Relaxed structures: YRh2Si2

Films of YRh2Si2 with (100) faces were cut to different thicknesses. Each has the bulk's composition, and bare surfaces. The in-plane lattice was held at the bulk's, and all atoms relaxed.

The (100) surface of YRh2Si2 (I4/mmm), 4.0 Å film, relaxed in r2SCAN (VASP):
10
Lattice="9.9477 0 0 0 4.043 0 0 0 15.0066" pbc="T T F"
Si 1.279 2.021 6.369
Si 8.669 2.021 6.369
Rh 2.407 0 6.578
Rh 7.54 0 6.578
Y 4.974 2.021 6.866
Y 0 0 8.141
Rh 2.566 2.021 8.429
Rh 7.381 2.021 8.429
Si 3.695 0 8.638
Si 6.252 0 8.638

The (100) surface of YRh2Si2 (I4/mmm), 4.0 Å film, relaxed in PBEsol (VASP):
10
Lattice="9.9164 0 0 0 4.0131 0 0 0 15.0066" pbc="T T F"
Si 1.272 2.007 6.364
Si 8.644 2.007 6.364
Rh 2.416 0 6.581
Rh 7.501 0 6.581
Y 4.958 2.007 6.873
Y 0 0 8.134
Rh 2.543 2.007 8.425
Rh 7.374 2.007 8.425
Si 3.686 0 8.642
Si 6.23 0 8.642

The (100) surface of YRh2Si2 (I4/mmm), 6.0 Å film, relaxed in r2SCAN (VASP):
15
Lattice="9.9477 0 0 0 4.043 0 0 0 17.0131" pbc="T T F"
Si 1.258 2.021 6.43
Si 8.69 2.021 6.43
Rh 2.443 0 6.566
Rh 7.505 0 6.566
Y 4.974 2.021 6.602
Y 0 0 8.507
Si 3.741 0 8.507
Si 6.206 0 8.507
Rh 2.507 2.021 8.507
Rh 7.441 2.021 8.507
Rh 2.443 0 10.447
Rh 7.505 0 10.447
Y 4.974 2.021 10.411
Si 1.258 2.021 10.583
Si 8.69 2.021 10.583

The (100) surface of YRh2Si2 (I4/mmm), 6.0 Å film, relaxed in PBEsol (VASP):
15
Lattice="9.9164 0 0 0 4.0131 0 0 0 17.0131" pbc="T T F"
Si 1.245 2.007 6.437
Si 8.671 2.007 6.437
Rh 2.44 0 6.572
Rh 7.477 0 6.572
Y 4.958 2.007 6.627
Y 0 0 8.507
Si 3.736 0 8.507
Si 6.181 0 8.507
Rh 2.492 2.007 8.507
Rh 7.424 2.007 8.507
Rh 2.44 0 10.442
Rh 7.477 0 10.442
Y 4.958 2.007 10.386
Si 1.245 2.007 10.576
Si 8.671 2.007 10.576

The (100) surface of YRh2Si2 (I4/mmm), 8.0 Å film, relaxed in r2SCAN (VASP):
20
Lattice="9.9477 0 0 0 4.043 0 0 0 19.0197" pbc="T T F"
Si 1.282 2.021 6.4
Si 8.666 2.021 6.4
Rh 2.447 0 6.561
Rh 7.5 0 6.561
Y 4.974 2.021 6.647
Y 0 0 8.386
Si 3.75 0 8.513
Si 6.197 0 8.513
Rh 2.497 2.021 8.508
Rh 7.451 2.021 8.508
Rh 2.477 0 10.512
Rh 7.471 0 10.512
Si 1.223 2.021 10.507
Si 8.724 2.021 10.507
Y 4.974 2.021 10.633
Y 0 0 12.372
Rh 2.526 2.021 12.458
Rh 7.421 2.021 12.458
Si 3.692 0 12.619
Si 6.256 0 12.619

The (100) surface of YRh2Si2 (I4/mmm), 8.0 Å film, relaxed in PBEsol (VASP):
20
Lattice="9.9164 0 0 0 4.0131 0 0 0 19.0197" pbc="T T F"
Si 1.266 2.007 6.422
Si 8.65 2.007 6.422
Rh 2.443 0 6.577
Rh 7.474 0 6.577
Y 4.958 2.007 6.679
Y 0 0 8.402
Si 3.745 0 8.524
Si 6.171 0 8.524
Rh 2.49 2.007 8.513
Rh 7.426 2.007 8.513
Rh 2.468 0 10.507
Rh 7.448 0 10.507
Si 1.213 2.007 10.496
Si 8.704 2.007 10.496
Y 4.958 2.007 10.618
Y 0 0 12.341
Rh 2.516 2.007 12.442
Rh 7.401 2.007 12.442
Si 3.692 0 12.598
Si 6.224 0 12.598
